Relaxed structures: Sn2TiO4

Biaxial strain was applied to Sn2TiO4 in the (001) plane. Positive strain is tensile. The atoms and the rest of the lattice relaxed, so that the only stress is the imposed one.

Sn2TiO4 (P42/mbc), relaxed in r2SCAN (VASP):
{"group": "P4_2/mbc", "cell": {"a": 8.539, "c": 5.934}, "sites": [["O", "8g", 0.1635, 0.3365, 0.25], ["O", "8h", 0.0978, 0.6194, 0], ["Sn", "8h", 0.1474, 0.1629, 0], ["Ti", "4d", 0, 0.5, 0.25]]}

Sn2TiO4 (P42/mbc), +1.5% biaxial strain in the (001) plane, relaxed in r2SCAN (VASP):
{"group": "P4_2/mbc", "cell": {"a": 8.669, "c": 5.901}, "sites": [["O", "8g", 0.1624, 0.3376, 0.25], ["O", "8h", 0.0979, 0.6173, 0], ["Sn", "8h", 0.1494, 0.1653, 0], ["Ti", "4d", 0, 0.5, 0.25]]}

Sn2TiO4 (P42/mbc), +1.5% biaxial strain in the (001) plane, relaxed in PBEsol (VASP):
{"group": "P4_2/mbc", "cell": {"a": 8.602, "c": 5.885}, "sites": [["O", "8g", 0.1625, 0.3375, 0.25], ["O", "8h", 0.0974, 0.6189, 0], ["Sn", "8h", 0.148, 0.1633, 0], ["Ti", "4d", 0, 0.5, 0.25]]}

Sn2TiO4 (P42/mbc), +3% biaxial strain in the (001) plane, relaxed in r2SCAN (VASP):
{"group": "P4_2/mbc", "cell": {"a": 8.797, "c": 5.874}, "sites": [["O", "8g", 0.1614, 0.3386, 0.25], ["O", "8h", 0.0978, 0.6152, 0], ["Sn", "8h", 0.1513, 0.1678, 0], ["Ti", "4d", 0, 0.5, 0.25]]}

Sn2TiO4 (P42/mbc), +3% biaxial strain in the (001) plane, relaxed in PBEsol (VASP):
{"group": "P4_2/mbc", "cell": {"a": 8.729, "c": 5.858}, "sites": [["O", "8g", 0.1614, 0.3386, 0.25], ["O", "8h", 0.0974, 0.6168, 0], ["Sn", "8h", 0.1501, 0.1658, 0], ["Ti", "4d", 0, 0.5, 0.25]]}

Sn2TiO4 (P42/mbc), +4.5% biaxial strain in the (001) plane, relaxed in r2SCAN (VASP):
{"group": "P4_2/mbc", "cell": {"a": 8.925, "c": 5.852}, "sites": [["O", "8g", 0.1606, 0.3394, 0.25], ["O", "8h", 0.0972, 0.6133, 0], ["Sn", "8h", 0.1529, 0.1706, 0], ["Ti", "4d", 0, 0.5, 0.25]]}

Sn2TiO4 (P42/mbc), +4.5% biaxial strain in the (001) plane, relaxed in PBEsol (VASP):
{"group": "P4_2/mbc", "cell": {"a": 8.857, "c": 5.835}, "sites": [["O", "8g", 0.1604, 0.3396, 0.25], ["O", "8h", 0.0972, 0.6147, 0], ["Sn", "8h", 0.1519, 0.1685, 0], ["Ti", "4d", 0, 0.5, 0.25]]}

Sn2TiO4 (P42/mbc), +4.5% biaxial strain in the (001) plane, other dimensions held, relaxed in r2SCAN (VASP):
{"group": "P4_2/mbc", "cell": {"a": 8.925, "c": 5.934}, "sites": [["O", "8g", 0.1604, 0.3396, 0.25], ["O", "8h", 0.0968, 0.6126, 0], ["Sn", "8h", 0.1535, 0.172, 0], ["Ti", "4d", 0, 0.5, 0.25]]}

Sn2TiO4 (P42/mbc), +4.5% biaxial strain in the (001) plane, other dimensions held, relaxed in PBEsol (VASP):
{"group": "P4_2/mbc", "cell": {"a": 8.857, "c": 5.918}, "sites": [["O", "8g", 0.1603, 0.3397, 0.25], ["O", "8h", 0.0967, 0.6138, 0], ["Sn", "8h", 0.1525, 0.17, 0], ["Ti", "4d", 0, 0.5, 0.25]]}
